Relaxed structures from a DFT study of Al on Mo's site in MoSe2 (P63/mmc)

They can include metastable forms and reference structures, such as a clean host or a free molecule. Learned potentials proposed many of the starting structures, and made any amorphous part.

A periodic cell (1 Al, 37 Mo and 76 Se atoms, charge -2, atomic moments summing to 0.9 μB), relaxed in r2SCAN+rVV10:
114
Lattice="-11.5687 -8.5875 0 -13.2214 5.725 0 -6.6107 0 -13.0926" pbc="T T T"
Se -24.778 -4.764 -11.47
Se -21.486 -4.754 -11.473
Se -14.875 -4.756 -11.471
Se -26.406 -1.907 -11.49
Se -23.119 -1.892 -11.475
Se -19.836 -1.867 -11.486
Se -16.535 -1.873 -11.49
Se -13.245 -1.899 -11.471
Se -9.971 -1.919 -11.497
Se -24.798 0.954 -11.472
Se -21.489 0.988 -11.477
Se -18.188 0.985 -11.471
Se -14.884 0.965 -11.481
Se -11.606 0.957 -11.49
Se -16.484 3.808 -11.501
Se -16.488 -7.633 -11.435
Se -18.183 -4.743 -11.446
Se -8.305 0.955 -11.429
Se -19.838 3.874 -11.446
Mo -14.776 -6.657 -9.816
Al -18.163 -6.639 -9.817
Mo -26.429 -3.811 -9.815
Mo -23.129 -3.799 -9.815
Mo -13.227 -3.808 -9.815
Mo -19.884 -3.737 -9.816
Mo -16.483 -3.738 -9.816
Mo -24.773 -0.961 -9.815
Mo -8.374 -0.995 -9.814
Mo -21.475 -0.914 -9.815
Mo -18.182 -0.927 -9.815
Mo -14.898 -0.928 -9.815
Mo -11.594 -0.947 -9.815
Mo -23.155 1.92 -9.815
Mo -19.841 1.939 -9.815
Mo -16.519 1.925 -9.815
Mo -13.239 1.905 -9.815
Mo -10.016 1.934 -9.814
Mo -18.078 4.726 -9.816
Se -16.49 -7.632 -8.198
Se -21.486 -4.753 -8.157
Se -14.876 -4.756 -8.16
Se -11.577 -4.771 -8.158
Se -18.183 -4.746 -8.188
Se -23.119 -1.892 -8.155
Se -13.245 -1.899 -8.159
Se -21.489 0.987 -8.154
Se -18.188 0.984 -8.159
Se -8.308 0.953 -8.197
Se -13.209 3.824 -8.16
Se -19.837 3.874 -8.184
Se -26.407 -1.907 -8.141
Se -19.836 -1.867 -8.145
Se -16.535 -1.874 -8.141
Se -9.972 -1.92 -8.132
Se -14.884 0.965 -8.149
Se -11.607 0.957 -8.139
Se -16.484 3.808 -8.13
Se -18.178 -6.68 -4.937
Se -14.873 -6.679 -4.933
Se -11.568 -6.678 -4.927
Se -23.138 -3.815 -4.93
Se -19.832 -3.817 -4.935
Se -16.525 -3.818 -4.935
Se -13.219 -3.818 -4.93
Se -9.916 -3.818 -4.928
Se -21.486 -0.954 -4.929
Se -18.18 -0.954 -4.932
Se -14.872 -0.955 -4.93
Se -11.568 -0.955 -4.93
Se -8.263 -0.954 -4.935
Se -4.956 -0.952 -4.935
Se -19.832 1.909 -4.932
Se -16.526 1.909 -4.93
Se -13.221 1.911 -4.93
Se -9.915 1.909 -4.935
Se -14.873 4.773 -4.929
Mo -13.222 -7.632 -3.268
Mo -21.485 -4.77 -3.271
Mo -18.179 -4.771 -3.275
Mo -14.873 -4.771 -3.27
Mo -11.568 -4.771 -3.266
Mo -8.262 -4.771 -3.269
Mo -23.137 -1.908 -3.266
Mo -19.832 -1.909 -3.271
Mo -16.526 -1.91 -3.272
Mo -13.22 -1.91 -3.268
Mo -9.914 -1.909 -3.27
Mo -6.609 -1.907 -3.272
Mo -18.179 0.954 -3.271
Mo -14.873 0.954 -3.27
Mo -11.568 0.955 -3.271
Mo -8.263 0.954 -3.275
Mo -4.956 0.955 -3.273
Mo -16.526 3.818 -3.27
Mo -13.221 3.818 -3.268
Se -14.874 -6.679 -1.607
Se -11.569 -6.679 -1.603
Se -23.136 -3.816 -1.605
Se -19.83 -3.818 -1.612
Se -16.527 -3.818 -1.611
Se -13.221 -3.818 -1.605
Se -9.915 -3.817 -1.605
Se -6.609 -3.815 -1.609
Se -21.483 -0.954 -1.606
Se -18.178 -0.955 -1.611
Se -14.874 -0.955 -1.61
Se -11.567 -0.953 -1.609
Se -8.261 -0.953 -1.612
Se -4.958 -0.952 -1.611
Se -16.526 1.909 -1.61
Se -13.22 1.91 -1.609
Se -9.915 1.908 -1.612
Se -6.61 1.909 -1.614
Se -14.874 4.773 -1.606

A periodic cell (MoSe2), relaxed in HSE06:
{"group": "P2_1/m", "cell": {"a": 3.305, "b": 13.093, "c": 3.305, "beta": 120.0}, "sites": [["Mo", "2e", 0.1654, 0.75, 0.3315], ["Se", "4f", 0.1668, 0.1251, 0.3334]]}

A periodic cell (1 Al, 17 Mo and 36 Se atoms, charge +1), relaxed in HSE06:
54
Lattice="9.916 0 0 4.958 8.5875 0 0 0 13.0926" pbc="T T T"
Se 8.285 6.696 1.533
Se 4.97 0.925 1.578
Se 6.616 3.809 1.636
Se 4.954 6.677 1.633
Se 11.551 6.711 1.574
Se 1.712 0.888 1.651
Se 8.256 0.944 1.651
Se 3.253 3.786 1.66
Se 9.894 3.908 1.65
Al 9.958 1.938 3.249
Mo 3.416 1.835 3.272
Mo 6.525 1.885 3.262
Mo 4.947 4.759 3.267
Mo 8.183 4.917 3.265
Mo 11.566 4.909 3.267
Mo 6.688 7.489 3.264
Mo 9.906 7.629 3.266
Mo 13.168 7.559 3.267
Se 1.708 0.891 4.877
Se 8.267 0.949 4.868
Se 3.254 3.789 4.878
Se 6.619 3.807 4.894
Se 9.893 3.905 4.876
Se 4.955 6.679 4.899
Se 4.978 0.924 4.956
Se 8.285 6.693 4.998
Se 11.551 6.712 4.958
Se 3.305 1.906 8.163
Se 6.611 1.907 8.163
Se 9.917 1.907 8.163
Se 4.954 4.768 8.164
Se 8.262 4.768 8.164
Se 11.569 4.769 8.162
Se 6.609 7.633 8.166
Se 9.918 7.636 8.167
Se 13.222 7.633 8.163
Mo 1.657 0.958 9.8
Mo 4.963 0.96 9.799
Mo 8.269 0.958 9.799
Mo 3.307 3.818 9.798
Mo 6.613 3.819 9.799
Mo 9.921 3.82 9.798
Mo 4.961 6.681 9.798
Mo 8.267 6.682 9.798
Mo 11.576 6.681 9.798
Se 3.305 1.908 11.435
Se 6.611 1.907 11.434
Se 9.916 1.908 11.435
Se 4.955 4.767 11.433
Se 8.262 4.768 11.431
Se 11.568 4.77 11.434
Se 6.609 7.631 11.433
Se 9.919 7.632 11.43
Se 13.222 7.632 11.434

A periodic cell (1 Al, 17 Mo and 36 Se atoms, net moment 1 μB), relaxed in HSE06:
54
Lattice="9.916 0 0 4.958 8.5875 0 0 0 13.0926" pbc="T T T"
Se 1.684 0.906 1.649
Se 4.958 0.939 1.609
Se 4.953 6.689 1.644
Se 8.281 6.695 1.569
Se 11.551 6.697 1.599
Se 8.25 0.944 1.667
Se 3.283 3.808 1.656
Se 6.613 3.811 1.651
Se 9.893 3.877 1.651
Mo 3.375 1.872 3.271
Mo 6.534 1.888 3.277
Al 9.943 1.933 3.273
Mo 4.948 4.774 3.274
Mo 8.223 4.886 3.271
Mo 11.567 4.865 3.271
Mo 6.678 7.54 3.27
Mo 9.901 7.625 3.273
Mo 13.164 7.57 3.277
Se 1.679 0.907 4.889
Se 4.952 0.937 4.938
Se 8.244 0.94 4.892
Se 3.281 3.806 4.887
Se 6.615 3.814 4.897
Se 9.892 3.871 4.889
Se 4.957 6.688 4.905
Se 11.547 6.691 4.949
Se 8.28 6.694 4.974
Se 3.304 1.909 8.178
Se 6.611 1.908 8.177
Se 9.917 1.909 8.177
Se 4.957 4.771 8.179
Se 8.263 4.77 8.179
Se 11.568 4.77 8.177
Se 6.609 7.634 8.18
Se 9.917 7.636 8.182
Se 13.222 7.635 8.177
Mo 1.656 0.958 9.815
Mo 4.962 0.962 9.815
Mo 8.268 0.959 9.814
Mo 3.308 3.82 9.814
Mo 6.614 3.82 9.814
Mo 9.92 3.821 9.814
Mo 4.961 6.683 9.814
Mo 8.266 6.683 9.814
Mo 11.575 6.682 9.814
Se 4.957 4.77 11.449
Se 8.263 4.769 11.449
Se 6.609 7.634 11.45
Se 9.918 7.634 11.446
Se 3.304 1.909 11.451
Se 6.612 1.908 11.451
Se 9.916 1.909 11.451
Se 11.569 4.771 11.45
Se 13.222 7.635 11.45

A periodic cell (1 Al, 17 Mo and 36 Se atoms, charge -1, net moment 2 μB), relaxed in HSE06:
54
Lattice="9.916 0 0 4.958 8.5875 0 0 0 13.0926" pbc="T T T"
Se 4.971 0.936 1.586
Se 6.617 3.814 1.648
Se 4.958 6.682 1.645
Se 8.283 6.697 1.584
Se 11.558 6.707 1.59
Se 1.686 0.924 1.66
Se 8.253 0.948 1.669
Se 3.277 3.802 1.666
Se 9.907 3.869 1.657
Mo 3.403 1.851 3.27
Mo 6.527 1.892 3.269
Al 9.941 1.933 3.272
Mo 4.956 4.768 3.269
Mo 8.224 4.874 3.269
Mo 11.568 4.887 3.269
Mo 6.671 7.549 3.27
Mo 9.917 7.639 3.269
Mo 13.174 7.568 3.27
Se 1.688 0.923 4.88
Se 8.253 0.946 4.871
Se 3.277 3.803 4.873
Se 6.618 3.814 4.89
Se 9.906 3.869 4.882
Se 4.958 6.681 4.894
Se 11.558 6.706 4.949
Se 4.972 0.935 4.953
Se 8.284 6.695 4.955
Se 3.304 1.908 8.178
Se 6.612 1.908 8.178
Se 9.916 1.909 8.178
Se 4.956 4.77 8.18
Se 8.263 4.77 8.179
Se 11.568 4.77 8.178
Se 6.609 7.634 8.179
Se 9.917 7.636 8.183
Se 13.222 7.636 8.178
Mo 1.656 0.957 9.816
Mo 4.962 0.961 9.817
Mo 8.268 0.958 9.816
Mo 3.307 3.819 9.816
Mo 6.614 3.819 9.816
Mo 9.919 3.821 9.816
Mo 4.961 6.683 9.816
Mo 8.265 6.682 9.816
Mo 11.575 6.682 9.816
Se 9.918 7.633 11.45
Se 3.304 1.908 11.455
Se 6.613 1.908 11.454
Se 9.917 1.908 11.454
Se 4.957 4.769 11.453
Se 8.263 4.769 11.453
Se 11.569 4.77 11.454
Se 6.61 7.634 11.453
Se 13.222 7.635 11.454

A periodic cell (1 Al, 17 Mo and 36 Se atoms, charge -2, net moment 1 μB), relaxed in HSE06:
54
Lattice="9.916 0 0 4.958 8.5875 0 0 0 13.0926" pbc="T T T"
Se 4.954 0.945 1.609
Se 6.604 3.821 1.646
Se 8.289 6.682 1.591
Se 11.545 6.68 1.601
Se 1.677 0.925 1.661
Se 8.243 0.944 1.687
Se 3.296 3.821 1.651
Se 9.899 3.839 1.659
Se 4.954 6.705 1.665
Mo 3.376 1.902 3.273
Mo 6.523 1.909 3.276
Al 9.949 1.931 3.272
Mo 4.951 4.779 3.274
Mo 8.215 4.85 3.271
Mo 11.584 4.842 3.272
Mo 6.701 7.562 3.273
Mo 9.904 7.62 3.274
Mo 13.134 7.572 3.278
Se 1.675 0.925 4.881
Se 4.951 0.943 4.94
Se 8.239 0.94 4.872
Se 3.294 3.82 4.895
Se 6.607 3.823 4.901
Se 9.898 3.833 4.881
Se 4.957 6.704 4.886
Se 11.541 6.675 4.947
Se 8.289 6.679 4.954
Se 3.304 1.909 8.173
Se 6.613 1.908 8.173
Se 9.916 1.91 8.173
Se 4.957 4.772 8.175
Se 8.264 4.77 8.174
Se 11.567 4.769 8.173
Se 6.61 7.635 8.174
Se 9.917 7.636 8.178
Se 13.222 7.636 8.172
Mo 1.657 0.957 9.813
Mo 4.962 0.961 9.814
Mo 8.267 0.958 9.813
Mo 3.307 3.819 9.813
Mo 6.615 3.819 9.813
Mo 9.919 3.821 9.815
Mo 4.961 6.684 9.813
Mo 8.265 6.682 9.813
Mo 11.575 6.682 9.813
Se 9.918 7.634 11.449
Se 3.303 1.908 11.454
Se 6.614 1.908 11.454
Se 9.916 1.908 11.454
Se 4.958 4.771 11.452
Se 8.263 4.769 11.453
Se 11.568 4.77 11.454
Se 6.61 7.635 11.453
Se 13.221 7.636 11.454

A periodic cell (1 Al, 17 Mo and 36 Se atoms, charge -3), relaxed in HSE06:
54
Lattice="9.916 0 0 4.958 8.5875 0 0 0 13.0926" pbc="T T T"
Se 4.966 0.943 1.58
Se 3.289 3.807 1.644
Se 6.61 3.822 1.634
Se 4.963 6.671 1.637
Se 8.277 6.691 1.612
Se 11.563 6.695 1.587
Se 1.66 0.937 1.658
Se 8.258 0.949 1.664
Se 9.908 3.842 1.65
Mo 3.385 1.875 3.261
Mo 6.52 1.904 3.259
Al 9.927 1.917 3.262
Mo 4.95 4.763 3.26
Mo 8.237 4.831 3.258
Mo 11.577 4.852 3.259
Mo 6.646 7.574 3.262
Mo 9.923 7.639 3.26
Mo 13.179 7.554 3.262
Se 1.667 0.934 4.868
Se 4.968 0.942 4.94
Se 8.259 0.947 4.856
Se 3.288 3.808 4.875
Se 6.612 3.823 4.881
Se 9.908 3.835 4.864
Se 4.963 6.669 4.888
Se 8.278 6.688 4.908
Se 11.562 6.693 4.933
Se 3.304 1.907 8.16
Se 6.615 1.906 8.16
Se 9.917 1.91 8.161
Se 4.957 4.77 8.161
Se 8.265 4.769 8.161
Se 11.567 4.769 8.16
Se 6.609 7.632 8.16
Se 9.917 7.634 8.165
Se 13.223 7.636 8.159
Mo 1.658 0.956 9.802
Mo 4.963 0.96 9.804
Mo 8.268 0.957 9.803
Mo 3.307 3.818 9.803
Mo 6.615 3.818 9.803
Mo 9.92 3.822 9.805
Mo 4.961 6.683 9.804
Mo 8.264 6.681 9.803
Mo 11.576 6.681 9.803
Se 3.303 1.906 11.447
Se 6.615 1.906 11.448
Se 9.918 1.907 11.446
Se 4.958 4.769 11.445
Se 8.262 4.769 11.446
Se 11.569 4.77 11.447
Se 6.61 7.635 11.446
Se 9.918 7.633 11.442
Se 13.222 7.636 11.447

A periodic cell (MoSe2), relaxed in DD-RSH-CAM:
{"group": "P2_1/m", "cell": {"a": 3.305, "b": 13.093, "c": 3.305, "beta": 120.0}, "sites": [["Mo", "2e", 0.3346, 0.25, 0.6685], ["Se", "4f", 0.3333, 0.625, 0.6667]]}

A periodic cell (1 Al, 17 Mo and 36 Se atoms, charge +1), relaxed in DD-RSH-CAM:
54
Lattice="9.916 0 0 4.958 8.5875 0 0 0 13.0926" pbc="T T T"
Se 8.284 6.696 1.533
Se 1.712 0.887 1.646
Se 4.969 0.926 1.579
Se 8.257 0.945 1.648
Se 6.615 3.811 1.633
Se 9.893 3.909 1.645
Se 4.955 6.675 1.631
Se 11.553 6.71 1.576
Se 3.254 3.786 1.657
Al 9.96 1.939 3.249
Mo 3.411 1.837 3.273
Mo 6.528 1.888 3.261
Mo 4.945 4.758 3.267
Mo 8.183 4.914 3.265
Mo 11.566 4.904 3.267
Mo 6.687 7.49 3.264
Mo 9.905 7.628 3.266
Mo 13.172 7.561 3.269
Se 1.708 0.89 4.882
Se 8.269 0.95 4.871
Se 3.254 3.79 4.882
Se 6.618 3.809 4.897
Se 9.892 3.905 4.88
Se 4.957 6.677 4.902
Se 4.979 0.926 4.955
Se 8.284 6.692 4.999
Se 11.552 6.711 4.957
Se 3.304 1.905 8.162
Se 6.611 1.907 8.162
Se 9.917 1.907 8.162
Se 4.954 4.768 8.163
Se 8.262 4.768 8.164
Se 11.569 4.769 8.161
Se 6.609 7.633 8.165
Se 9.918 7.636 8.167
Se 13.221 7.633 8.163
Mo 1.657 0.958 9.8
Mo 4.962 0.961 9.799
Mo 8.27 0.959 9.799
Mo 3.308 3.818 9.798
Mo 6.613 3.819 9.799
Mo 9.921 3.82 9.797
Mo 4.961 6.681 9.798
Mo 8.267 6.682 9.798
Mo 11.576 6.681 9.798
Se 3.304 1.908 11.436
Se 6.611 1.907 11.435
Se 9.916 1.908 11.436
Se 4.954 4.767 11.434
Se 8.262 4.768 11.431
Se 11.568 4.77 11.435
Se 6.608 7.631 11.434
Se 9.919 7.632 11.431
Se 13.221 7.632 11.435

A periodic cell (1 Al, 17 Mo and 36 Se atoms, net moment 1 μB), relaxed in DD-RSH-CAM:
54
Lattice="9.916 0 0 4.958 8.5875 0 0 0 13.0926" pbc="T T T"
Se 1.684 0.905 1.645
Se 4.958 0.939 1.609
Se 6.613 3.812 1.65
Se 9.893 3.878 1.648
Se 4.953 6.687 1.642
Se 8.281 6.696 1.567
Se 11.552 6.698 1.598
Se 8.25 0.945 1.663
Se 3.283 3.808 1.655
Mo 3.373 1.872 3.271
Mo 6.535 1.888 3.277
Al 9.944 1.933 3.273
Mo 4.948 4.774 3.274
Mo 8.224 4.886 3.271
Mo 11.566 4.864 3.271
Mo 6.677 7.54 3.27
Mo 9.901 7.626 3.273
Mo 13.166 7.571 3.277
Se 1.68 0.906 4.892
Se 4.953 0.937 4.939
Se 8.245 0.94 4.895
Se 3.28 3.805 4.889
Se 6.615 3.814 4.899
Se 9.891 3.873 4.892
Se 4.957 6.687 4.907
Se 11.548 6.692 4.95
Se 8.28 6.694 4.976
Se 3.304 1.909 8.177
Se 6.611 1.908 8.177
Se 9.917 1.909 8.176
Se 4.956 4.77 8.178
Se 8.263 4.77 8.178
Se 11.568 4.77 8.176
Se 6.609 7.634 8.179
Se 9.917 7.636 8.182
Se 13.222 7.635 8.177
Mo 1.656 0.959 9.815
Mo 4.962 0.962 9.815
Mo 8.268 0.959 9.814
Mo 3.308 3.82 9.814
Mo 6.614 3.82 9.814
Mo 9.92 3.821 9.814
Mo 4.961 6.683 9.814
Mo 8.266 6.683 9.814
Mo 11.575 6.682 9.814
Se 4.957 4.77 11.45
Se 8.262 4.769 11.449
Se 9.918 7.634 11.447
Se 3.304 1.909 11.452
Se 6.612 1.908 11.452
Se 9.916 1.909 11.452
Se 11.569 4.771 11.451
Se 6.609 7.634 11.45
Se 13.222 7.635 11.451

A periodic cell (1 Al, 17 Mo and 36 Se atoms, charge -1), relaxed in DD-RSH-CAM:
54
Lattice="9.916 0 0 4.958 8.5875 0 0 0 13.0926" pbc="T T T"
Se 4.972 0.936 1.585
Se 6.617 3.813 1.646
Se 4.958 6.682 1.644
Se 8.283 6.696 1.582
Se 11.559 6.708 1.589
Se 1.687 0.924 1.657
Se 8.254 0.949 1.667
Se 3.277 3.802 1.666
Se 9.906 3.87 1.654
Mo 3.403 1.85 3.27
Mo 6.528 1.892 3.269
Al 9.942 1.934 3.272
Mo 4.956 4.768 3.269
Mo 8.224 4.873 3.269
Mo 11.566 4.887 3.269
Mo 6.671 7.551 3.27
Mo 9.917 7.639 3.269
Mo 13.175 7.57 3.27
Se 1.689 0.923 4.883
Se 8.253 0.947 4.874
Se 3.277 3.803 4.873
Se 6.618 3.813 4.892
Se 9.906 3.869 4.886
Se 4.958 6.681 4.896
Se 11.559 6.706 4.949
Se 4.973 0.934 4.954
Se 8.284 6.695 4.956
Se 3.304 1.908 8.177
Se 6.612 1.908 8.177
Se 9.916 1.909 8.177
Se 4.956 4.77 8.179
Se 8.263 4.769 8.178
Se 11.567 4.769 8.177
Se 6.609 7.634 8.178
Se 9.916 7.636 8.182
Se 13.222 7.635 8.177
Mo 1.656 0.957 9.816
Mo 4.962 0.961 9.817
Mo 8.268 0.958 9.816
Mo 3.307 3.819 9.816
Mo 6.614 3.819 9.816
Mo 9.919 3.821 9.816
Mo 4.961 6.683 9.816
Mo 8.265 6.682 9.816
Mo 11.575 6.682 9.816
Se 3.303 1.907 11.456
Se 6.613 1.907 11.456
Se 9.916 1.908 11.455
Se 4.957 4.769 11.454
Se 8.263 4.769 11.454
Se 11.568 4.77 11.455
Se 6.609 7.634 11.454
Se 9.918 7.633 11.45
Se 13.222 7.635 11.455

A periodic cell (1 Al, 17 Mo and 36 Se atoms, charge -2, net moment 1 μB), relaxed in DD-RSH-CAM:
54
Lattice="9.916 0 0 4.958 8.5875 0 0 0 13.0926" pbc="T T T"
Se 4.956 0.943 1.605
Se 6.605 3.82 1.646
Se 8.289 6.683 1.588
Se 11.545 6.684 1.597
Se 1.678 0.923 1.657
Se 8.246 0.944 1.684
Se 3.293 3.818 1.653
Se 9.899 3.841 1.656
Se 4.953 6.705 1.664
Mo 3.379 1.894 3.273
Mo 6.524 1.904 3.276
Al 9.951 1.932 3.272
Mo 4.949 4.778 3.274
Mo 11.579 4.85 3.272
Mo 8.217 4.853 3.271
Mo 6.7 7.561 3.273
Mo 9.905 7.62 3.274
Mo 13.133 7.574 3.278
Se 1.676 0.924 4.884
Se 4.952 0.942 4.943
Se 8.242 0.94 4.875
Se 3.291 3.817 4.893
Se 6.607 3.822 4.901
Se 9.898 3.834 4.884
Se 4.956 6.703 4.887
Se 8.288 6.681 4.957
Se 11.542 6.678 4.952
Se 3.304 1.909 8.172
Se 6.613 1.908 8.172
Se 9.916 1.91 8.172
Se 4.957 4.772 8.174
Se 8.264 4.77 8.173
Se 11.567 4.769 8.172
Se 6.609 7.634 8.173
Se 9.916 7.636 8.177
Se 13.221 7.637 8.171
Mo 1.657 0.957 9.813
Mo 4.962 0.962 9.815
Mo 8.267 0.958 9.813
Mo 3.307 3.819 9.813
Mo 6.615 3.819 9.813
Mo 9.919 3.821 9.815
Mo 4.961 6.685 9.813
Mo 8.265 6.682 9.814
Mo 11.575 6.681 9.813
Se 3.303 1.908 11.455
Se 6.614 1.907 11.455
Se 9.916 1.908 11.455
Se 4.958 4.771 11.453
Se 8.262 4.769 11.454
Se 11.568 4.77 11.455
Se 6.61 7.635 11.454
Se 9.918 7.633 11.45
Se 13.221 7.636 11.454

A periodic cell (1 Al, 17 Mo and 36 Se atoms, charge -3), relaxed in DD-RSH-CAM with forces of up to 0.11 eV/Å left:
54
Lattice="9.916 0 0 4.958 8.5875 0 0 0 13.0926" pbc="T T T"
Se 4.965 0.942 1.576
Se 3.287 3.805 1.643
Se 6.611 3.82 1.631
Se 4.962 6.672 1.636
Se 8.276 6.691 1.606
Se 11.563 6.696 1.582
Se 1.658 0.937 1.659
Se 8.259 0.951 1.663
Se 9.907 3.843 1.651
Mo 3.391 1.871 3.262
Mo 6.516 1.901 3.259
Al 9.928 1.918 3.263
Mo 4.953 4.765 3.261
Mo 8.241 4.838 3.258
Mo 11.577 4.859 3.259
Mo 6.653 7.573 3.263
Mo 9.924 7.639 3.261
Mo 13.175 7.554 3.263
Se 1.664 0.934 4.867
Se 4.968 0.941 4.946
Se 8.262 0.949 4.856
Se 3.286 3.807 4.878
Se 6.613 3.821 4.884
Se 9.907 3.832 4.863
Se 4.961 6.67 4.892
Se 8.277 6.687 4.916
Se 11.562 6.693 4.94
Se 3.305 1.907 8.158
Se 6.616 1.906 8.158
Se 9.918 1.911 8.161
Se 4.958 4.77 8.157
Se 8.264 4.769 8.16
Se 11.568 4.769 8.159
Se 6.609 7.631 8.159
Se 9.918 7.635 8.164
Se 13.224 7.637 8.156
Mo 1.657 0.953 9.801
Mo 4.961 0.961 9.803
Mo 8.267 0.956 9.803
Mo 3.307 3.818 9.803
Mo 6.612 3.816 9.802
Mo 9.917 3.823 9.805
Mo 4.959 6.68 9.803
Mo 8.263 6.68 9.803
Mo 11.576 6.679 9.802
Se 3.304 1.907 11.447
Se 6.616 1.907 11.449
Se 9.919 1.908 11.446
Se 4.959 4.769 11.448
Se 8.26 4.77 11.446
Se 11.57 4.77 11.447
Se 6.61 7.634 11.446
Se 9.919 7.634 11.442
Se 13.223 7.637 11.447

A periodic cell (1 Al, 17 Mo and 36 Se atoms, atomic moments summing to 0.9 μB), relaxed in r2SCAN+rVV10:
54
Lattice="9.916 0 0 4.958 8.5875 0 0 0 13.0926" pbc="T T T"
Se 1.676 0.911 1.635
Se 4.959 0.942 1.587
Se 8.256 0.948 1.649
Se 3.282 3.808 1.629
Se 6.612 3.815 1.624
Se 9.895 3.869 1.637
Se 4.955 6.686 1.618
Se 8.282 6.695 1.553
Se 11.553 6.697 1.577
Mo 3.373 1.878 3.271
Mo 6.534 1.893 3.275
Al 9.94 1.932 3.272
Mo 4.948 4.773 3.272
Mo 8.22 4.882 3.271
Mo 11.572 4.863 3.271
Mo 6.673 7.538 3.27
Mo 9.908 7.631 3.272
Mo 13.167 7.566 3.275
Se 1.674 0.911 4.904
Se 8.251 0.945 4.904
Se 3.281 3.807 4.913
Se 6.614 3.816 4.921
Se 9.894 3.865 4.904
Se 4.957 6.686 4.927
Se 4.955 0.94 4.958
Se 8.282 6.694 4.989
Se 11.551 6.693 4.968
Se 3.304 1.908 8.157
Se 6.611 1.908 8.156
Se 9.916 1.909 8.156
Se 4.956 4.77 8.157
Se 8.262 4.769 8.158
Se 11.568 4.77 8.156
Se 6.608 7.634 8.159
Se 9.916 7.636 8.161
Se 13.222 7.635 8.157
Mo 1.656 0.958 9.816
Mo 4.961 0.961 9.816
Mo 8.267 0.958 9.815
Mo 3.307 3.819 9.815
Mo 6.613 3.819 9.815
Mo 9.919 3.82 9.815
Mo 4.96 6.682 9.815
Mo 8.265 6.682 9.815
Mo 11.575 6.681 9.815
Se 3.304 1.908 11.475
Se 6.612 1.908 11.474
Se 9.916 1.909 11.474
Se 4.956 4.769 11.473
Se 8.262 4.769 11.471
Se 11.568 4.77 11.473
Se 6.609 7.633 11.472
Se 9.918 7.633 11.469
Se 13.221 7.634 11.473
